Relaxed structures: Ni2CuAl3

Hydrostatic pressure was applied to Ni2CuAl3. The atoms and the lattice relaxed at each pressure.

Ni2CuAl3 (Cmmm), relaxed in r2SCAN (our DFT code):
{"group": "Cmmm", "cell": {"a": 4.07, "b": 12.22, "c": 2.914}, "sites": [["Al", "2c", 0, 0.5, 0.5], ["Al", "4j", 0, 0.1708, 0.5], ["Cu", "2a", 0, 0, 0], ["Ni", "4i", 0, 0.3342, 0]]}

Ni2CuAl3 (Cmmm), relaxed in PBEsol (our DFT code):
{"group": "Cmmm", "cell": {"a": 4.068, "b": 12.212, "c": 2.913}, "sites": [["Al", "2c", 0, 0.5, 0.5], ["Al", "4j", 0, 0.1709, 0.5], ["Cu", "2a", 0, 0, 0], ["Ni", "4i", 0, 0.3344, 0]]}

Ni2CuAl3 (Cmmm), relaxed in LDA (VASP):
{"group": "Cmmm", "cell": {"a": 4.032, "b": 12.106, "c": 2.888}, "sites": [["Al", "2c", 0, 0.5, 0.5], ["Al", "4j", 0, 0.1709, 0.5], ["Cu", "2a", 0, 0, 0], ["Ni", "4i", 0, 0.3345, 0]]}

Ni2CuAl3 (Cmmm), relaxed in r2SCAN+rVV10 (our DFT code):
{"group": "Cmmm", "cell": {"a": 4.061, "b": 12.193, "c": 2.908}, "sites": [["Al", "2c", 0, 0.5, 0.5], ["Al", "4j", 0, 0.1707, 0.5], ["Cu", "2a", 0, 0, 0], ["Ni", "4i", 0, 0.3342, 0]]}

Ni2CuAl3 (Cmmm), relaxed in MS1 (VASP):
{"group": "Cmmm", "cell": {"a": 4.069, "b": 12.226, "c": 2.916}, "sites": [["Al", "2c", 0, 0.5, 0.5], ["Al", "4j", 0, 0.1709, 0.5], ["Cu", "2a", 0, 0, 0], ["Ni", "4i", 0, 0.3348, 0]]}

Ni2CuAl3 (Cmmm), relaxed in HSE06 (our DFT code):
{"group": "Cmmm", "cell": {"a": 4.119, "b": 12.367, "c": 2.872}, "sites": [["Al", "2c", 0, 0.5, 0.5], ["Al", "4j", 0, 0.1727, 0.5], ["Cu", "2a", 0, 0, 0], ["Ni", "4i", 0, 0.3358, 0]]}

Ni2CuAl3 (Cmmm), relaxed in HISS (our DFT code):
{"group": "Cmmm", "cell": {"a": 4.103, "b": 12.313, "c": 2.862}, "sites": [["Al", "2c", 0, 0.5, 0.5], ["Al", "4j", 0, 0.1729, 0.5], ["Cu", "2a", 0, 0, 0], ["Ni", "4i", 0, 0.3358, 0]]}

Ni2CuAl3 (Cmmm), at 5 GPa, relaxed in r2SCAN (our DFT code):
{"group": "Cmmm", "cell": {"a": 4.032, "b": 12.105, "c": 2.886}, "sites": [["Al", "2c", 0, 0.5, 0.5], ["Al", "4j", 0, 0.1706, 0.5], ["Cu", "2a", 0, 0, 0], ["Ni", "4i", 0, 0.3341, 0]]}

Ni2CuAl3 (Cmmm), at 5 GPa, relaxed in PBEsol (our DFT code):
{"group": "Cmmm", "cell": {"a": 4.028, "b": 12.094, "c": 2.885}, "sites": [["Al", "2c", 0, 0.5, 0.5], ["Al", "4j", 0, 0.1706, 0.5], ["Cu", "2a", 0, 0, 0], ["Ni", "4i", 0, 0.3344, 0]]}

Ni2CuAl3 (Cmmm), at 5 GPa, relaxed in r2SCAN+rVV10 (our DFT code):
{"group": "Cmmm", "cell": {"a": 4.023, "b": 12.081, "c": 2.88}, "sites": [["Al", "2c", 0, 0.5, 0.5], ["Al", "4j", 0, 0.1705, 0.5], ["Cu", "2a", 0, 0, 0], ["Ni", "4i", 0, 0.3341, 0]]}

Ni2CuAl3 (Cmmm), at 5 GPa, relaxed in HSE06 (our DFT code):
{"group": "Cmmm", "cell": {"a": 4.075, "b": 12.238, "c": 2.846}, "sites": [["Al", "2c", 0, 0.5, 0.5], ["Al", "4j", 0, 0.1723, 0.5], ["Cu", "2a", 0, 0, 0], ["Ni", "4i", 0, 0.3355, 0]]}

Ni2CuAl3 (Cmmm), at 5 GPa, relaxed in HISS (our DFT code):
{"group": "Cmmm", "cell": {"a": 4.061, "b": 12.191, "c": 2.836}, "sites": [["Al", "2c", 0, 0.5, 0.5], ["Al", "4j", 0, 0.1725, 0.5], ["Cu", "2a", 0, 0, 0], ["Ni", "4i", 0, 0.3356, 0]]}

Ni2CuAl3 (Cmmm), at 10 GPa, relaxed in r2SCAN (our DFT code):
{"group": "Cmmm", "cell": {"a": 3.998, "b": 12.004, "c": 2.861}, "sites": [["Al", "2c", 0, 0.5, 0.5], ["Al", "4j", 0, 0.1704, 0.5], ["Cu", "2a", 0, 0, 0], ["Ni", "4i", 0, 0.3341, 0]]}

Ni2CuAl3 (Cmmm), at 10 GPa, relaxed in PBEsol (our DFT code):
{"group": "Cmmm", "cell": {"a": 3.994, "b": 11.992, "c": 2.859}, "sites": [["Al", "2c", 0, 0.5, 0.5], ["Al", "4j", 0, 0.1704, 0.5], ["Cu", "2a", 0, 0, 0], ["Ni", "4i", 0, 0.3343, 0]]}

Ni2CuAl3 (Cmmm), at 10 GPa, relaxed in r2SCAN+rVV10 (our DFT code):
{"group": "Cmmm", "cell": {"a": 3.99, "b": 11.981, "c": 2.856}, "sites": [["Al", "2c", 0, 0.5, 0.5], ["Al", "4j", 0, 0.1704, 0.5], ["Cu", "2a", 0, 0, 0], ["Ni", "4i", 0, 0.3341, 0]]}

Ni2CuAl3 (Cmmm), at 10 GPa, relaxed in HSE06 (our DFT code):
{"group": "Cmmm", "cell": {"a": 4.037, "b": 12.124, "c": 2.822}, "sites": [["Al", "2c", 0, 0.5, 0.5], ["Al", "4j", 0, 0.172, 0.5], ["Cu", "2a", 0, 0, 0], ["Ni", "4i", 0, 0.3354, 0]]}

Ni2CuAl3 (Cmmm), at 10 GPa, relaxed in HISS (our DFT code):
{"group": "Cmmm", "cell": {"a": 4.024, "b": 12.083, "c": 2.814}, "sites": [["Al", "2c", 0, 0.5, 0.5], ["Al", "4j", 0, 0.1722, 0.5], ["Cu", "2a", 0, 0, 0], ["Ni", "4i", 0, 0.3355, 0]]}

Ni2CuAl3 (Cmmm), at 20 GPa, relaxed in r2SCAN (our DFT code):
{"group": "Cmmm", "cell": {"a": 3.939, "b": 11.829, "c": 2.818}, "sites": [["Al", "2c", 0, 0.5, 0.5], ["Al", "4j", 0, 0.1701, 0.5], ["Cu", "2a", 0, 0, 0], ["Ni", "4i", 0, 0.334, 0]]}

Ni2CuAl3 (Cmmm), at 20 GPa, relaxed in PBEsol (our DFT code):
{"group": "Cmmm", "cell": {"a": 3.935, "b": 11.815, "c": 2.816}, "sites": [["Al", "2c", 0, 0.5, 0.5], ["Al", "4j", 0, 0.1701, 0.5], ["Cu", "2a", 0, 0, 0], ["Ni", "4i", 0, 0.3342, 0]]}

Ni2CuAl3 (Cmmm), at 20 GPa, relaxed in LDA (VASP):
{"group": "Cmmm", "cell": {"a": 3.907, "b": 11.732, "c": 2.796}, "sites": [["Al", "2c", 0, 0.5, 0.5], ["Al", "4j", 0, 0.1702, 0.5], ["Cu", "2a", 0, 0, 0], ["Ni", "4i", 0, 0.3343, 0]]}

Ni2CuAl3 (Cmmm), at 20 GPa, relaxed in r2SCAN+rVV10 (our DFT code):
{"group": "Cmmm", "cell": {"a": 3.933, "b": 11.809, "c": 2.813}, "sites": [["Al", "2c", 0, 0.5, 0.5], ["Al", "4j", 0, 0.1701, 0.5], ["Cu", "2a", 0, 0, 0], ["Ni", "4i", 0, 0.334, 0]]}

Ni2CuAl3 (Cmmm), at 20 GPa, relaxed in MS1 (VASP):
{"group": "Cmmm", "cell": {"a": 3.937, "b": 11.819, "c": 2.818}, "sites": [["Al", "2c", 0, 0.5, 0.5], ["Al", "4j", 0, 0.17, 0.5], ["Cu", "2a", 0, 0, 0], ["Ni", "4i", 0, 0.3338, 0]]}

Ni2CuAl3 (Cmmm), at 20 GPa, relaxed in HSE06 (our DFT code):
{"group": "Cmmm", "cell": {"a": 3.973, "b": 11.932, "c": 2.783}, "sites": [["Al", "2c", 0, 0.5, 0.5], ["Al", "4j", 0, 0.1715, 0.5], ["Cu", "2a", 0, 0, 0], ["Ni", "4i", 0, 0.3351, 0]]}

Ni2CuAl3 (Cmmm), at 20 GPa, relaxed in HISS (our DFT code):
{"group": "Cmmm", "cell": {"a": 3.962, "b": 11.897, "c": 2.776}, "sites": [["Al", "2c", 0, 0.5, 0.5], ["Al", "4j", 0, 0.1717, 0.5], ["Cu", "2a", 0, 0, 0], ["Ni", "4i", 0, 0.3352, 0]]}
